Computed properties of LiZr2Mo (P4/mmm)

LiZr2Mo was built from MgZr2Mo (P4/mmm) by replacing Mg by Li.

VASP relaxed the cell in r2SCAN, with PBE PAW potentials (Li_sv, Zr_sv, Mo_sv), a 520 eV cutoff, Gaussian smearing of 0.1 eV. That geometry also served for PBEsol+SOC (VASP) and RPA@r2SCAN (VASP). A copy was also relaxed with PBEsol (GPAW).

Computing times, on virtual CPUs of a shared Intel Xeon server
Method | k-points | One run
r2SCAN (VASP) | 11×11×5 | not given
r2SCAN (GPAW) | 11×11×5 | 1.7 min on 2 CPUs
PBEsol (GPAW) | 11×11×5 | 50 s on 2 CPUs
PBEsol+SOC (VASP) | 11×11×5 | not given
TM (VASP) | 11×11×5 | not given
revTPSS (VASP) | 11×11×5 | not given
RPA@r2SCAN (VASP) | n/a | not given
PBEsol+DMFT (w2dynamics) | 12×12×6 | not given
One run is the wall time to compute the 4-atom cell from scratch, at fixed geometry with those k-points, plus any analysis of its bands, orbitals and charges, which differs between methods. The RPA's time for a cell covers about twenty starts of its program, on the primitive cell and several k-meshes, which count as one run. DMFT's k-points and times are for primitive cells, which can have fewer atoms, and one run covers its bands and all the iterations of its loop.

The RPA's numerical error is about 5 meV per atom in a crystal with a clear gap and 15 in one without, or at times three times that, so it doesn't resolve smaller differences. The Fermi velocity is from interpolated bands, which at times puts it 10 to 20% too low. The density of states is a broadened average over interpolated bands, and can be 20% or more from the value at the Fermi level itself.

Tetragonal, P4/mmm (No. 123), with a = 3.357 Å, c = 7.202 Å
Li 1a (0, 0, 0)
Zr 2h (1/2, 1/2, 0.284)
Mo 1b (0, 0, 1/2)

Method | Formation energy (eV/atom) | Volume per atom (Å³) | Density of states at E_F (states/eV per atom) | Mean Fermi velocity (10⁵ m/s)
r2SCAN | 0.104 | 20.29 | 1.05 | 3.0
PBEsol | 0.105 | 18.72 | 1.06 | 2.9
PBEsol+SOC | n/a | n/a | 1.18 | 2.7
RPA@r2SCAN | 0.152 | n/a | n/a | n/a

It has no band gap in r2SCAN, and the states at the Fermi level are mainly Zr d and Mo d. Dynamical mean-field theory (PBEsol+DMFT in w2dynamics; U = 3.2 eV and J = 0.53 eV on Mo d) describes the paramagnet at 600 K. Such results depend on U and J. The paramagnet is a Fermi liquid. It has a mass enhancement of 1.0 and no large unscreened d moment.

At 0 K, the machine-learned potential PET-OMat-S finds no imaginary vibration in a supercell of 16 atoms. In r2SCAN it is unstable against its elements.